Na2LiS3 (Cm)

Na2LiS3 was modelled from LiO (C2/m) by replacing 66.7% of the Li by Na in an ordered pattern, then replacing O by S.

r2SCAN: meta-GGA DFT (our DFT code), gave the structure
G0W0@HSE06: many-body GW (VASP), at the r2SCAN geometry
PBEsol: plane-wave DFT (our DFT code), relaxed for itself

Computing times, on virtual CPUs of a shared AMD EPYC server
Method | k-points | One run
r2SCAN (our DFT code) | 5×5×5 | 2 min on 1 CPU
PBEsol (our DFT code) | 5×5×5 | 69 s on 1 CPU
r2SCAN+D3(BJ)-ATM (our DFT code) | 5×5×5 | 59 s on 1 CPU
HSE06 (our DFT code) | 3×3×3 | 74 s on 1 CPU
G0W0@HSE06 (VASP) | 2×2×2 | not given
evGW@r2SCAN (VASP) | 2×2×2 | not given
One run is the wall time to compute the 12-atom cell from scratch, at fixed geometry with those k-points, plus any analysis of its bands, orbitals and charges, which differs between methods.

The cell's proportions changed by 30% as it relaxed. The G0W0@HSE06 k-mesh misses a band edge, which was reached by a step of 0.08 eV along the r2SCAN bands. The formation energy's elemental references include the S8 molecule.

The crystal is monoclinic (Cm). Its primitive cell in fractional coordinates:
a, b, c = 5.371, 7.022, 8.211 Å; α, β, γ = 110.28°, 77.22°, 75.67°
Na 0.034 0.1391 0
Na 0.3589 0.9468 0.3591
Na 0.718 0.5877 0.6409
Na 0.0162 0.6234 0
Li 0.2844 0.4768 0.3253
Li 0.6097 0.1516 0.6747
S 0.5231 0.1945 0
S 0.8862 0.7986 0.4065
S 0.2927 0.3921 0.5935
S 0.5114 0.8927 0
S 0.7375 0.5436 0.2905
S 0.0281 0.2531 0.7095

Band gap (eV): r2SCAN gives 2.11, G0W0@HSE06 gives 4.15, PBEsol gives 1.67
Formation energy (eV/atom): r2SCAN gives −0.998, PBEsol gives −0.847
Volume per atom (Å³): r2SCAN gives 22.07, PBEsol gives 21.50
Mean static permittivity: r2SCAN gives 8.2, PBEsol gives 8.9
Bulk modulus (GPa): PBEsol gives 22

In r2SCAN the gap is indirect; the valence edge is mainly S p. evGW@r2SCAN tends to overestimate gaps. The self-consistent evGW@r2SCAN in the program VASP gives a band gap of 4.54 eV.

At 0 K, r2SCAN finds no imaginary vibration at the zone centre.